Computed properties of Ti5VN6 (C2/m)

The starting structure is that of TiN (Fm-3m), with 1/6 of the Ti replaced by V in one ordered arrangement.

How was it computed?
VASP relaxed the cell in r2SCAN, with PBE PAW potentials (N, Ti_sv, V_sv), a 520 eV cutoff, Gaussian smearing of 0.1 eV. A copy was also relaxed with PBEsol (Quantum ESPRESSO) and the machine-learned potential PET-OMat-S.

Computing times, on virtual CPUs of a shared AMD EPYC server
Method | k-points | One run
r2SCAN (VASP) | 10×5×10 | not given
PBEsol (Quantum ESPRESSO) | 10×5×10 | 3.8 min on 8 CPUs
r2SCAN+rVV10 (VASP) | 10×5×10 | not given
PET-OMat-S | n/a | under 1 s on 1 CPU
One run is the wall time to compute the 12-atom cell from scratch, at fixed geometry with those k-points, plus any analysis of its bands, orbitals and charges, which differs between methods.

The density of states is a broadened average over interpolated bands, and can be 20% or more from the value at the Fermi level itself.

Where are the atoms?
The crystal is monoclinic (C2/m). Its primitive cell in extended XYZ format, in Å:
12
Lattice="0 2.9837 0 -1.3665 0 5.8015 6.5058 -1.4918 0.0035" pbc="T T T"
N 1.379 0 3.389
N 3.077 1.492 5.319
N 6.163 0 1.455
N 2.062 0 0.486
N 3.76 1.492 2.416
N -1.024 1.492 4.35
Ti 0 0 0
Ti 1.664 1.492 1.946
Ti 3.476 0 3.859
Ti 0.998 1.492 4.806
Ti 4.141 0 0.999
V -0.683 0 2.901

What does the calculation predict?
Method | Formation energy (eV/atom) | Volume per atom (Å³) | Bulk modulus (GPa) | Density of states within 0.4 eV of E_F (states/eV per atom)
r2SCAN | −1.849 | 9.39 | n/a | 0.46
PBEsol | −1.836 | 9.15 | n/a | 0.46
PET-OMat-S | −1.656 | 9.48 | 272 | n/a

It has no band gap in r2SCAN, and the states at the Fermi level are mainly Ti d and V d.

What is known of its stability?
At 0 K, PET-OMat-S finds it unstable, with imaginary vibration in a supercell of 24 atoms (down to 160i cm⁻¹).